Crystal record: IrCo2Al3 (P4/mmm)

IrCo2Al3 was built from IrNi2Al3 (P4/mmm; itself made from NiAl by substitution) by replacing Ni by Co.

How was it computed?
PBEsol: plane-wave DFT (VASP), gave the structure
MACE-MPA-0: machine-learned potential, relaxed for itself
r2SCAN: meta-GGA DFT (VASP), at the PBEsol geometry

Computing times, on virtual CPUs of a shared server
Method | k-points | One run
PBEsol (VASP) | 14×14×5 | 7 min on 1 CPU
r2SCAN (VASP) | 14×14×5 | 9.8 min on 4 CPUs
MACE-MPA-0 | n/a | under 1 s on 1 CPU
One run is the wall time to compute the 6-atom cell from scratch, at fixed geometry with those k-points, plus any analysis of its bands, orbitals and charges, which differs between methods.

The plasma energy is the unscreened one, from the bands' slopes on the Fermi surface, which was sampled on a fine grid of its own, and not on the k-mesh. It is not the plasmon's energy, which is shifted by transitions between bands. Among metals that have been measured, Drude fits to optical data mostly come within 10% of such values for simple and noble metals. They are up to about 40% lower for transition metals and their compounds, and lower still for strongly correlated ones. The mean over directions is a root mean square. Spin-orbit coupling can matter with Ir: in tests on metals with 5d elements, it lowered the plasma energy by 5% typically and 17% at most. The spins were started parallel, and another order may lie lower.

Where are the atoms?
The crystal is tetragonal (P4/mmm). Its primitive cell in extended XYZ format, in Å:
6
Lattice="2.8954 0 0 0 2.8954 0 0 0 8.6017" pbc="T T T"
Al 1.448 1.448 7.052
Al 1.448 1.448 1.55
Al 1.448 1.448 4.301
Co 0 0 5.682
Co 0 0 2.92
Ir 0 0 0

What does the calculation predict?
Property | PBEsol | MACE-MPA-0 | r2SCAN
Formation energy (eV/atom) | −0.729 | −0.716 | n/a
Spin moment per atom (μB) | 0.04 | n/a | 0.10
Volume per atom (Å³) | 12.02 | 12.33 | n/a
Drude plasma energy (mean over directions), in eV | 3.76 | n/a | n/a

It has no band gap in PBEsol, and the states at the Fermi level are mainly Co d.

What is known of its stability?
At 0 K, MACE-MPA-0 finds no imaginary vibration in a supercell of 24 atoms.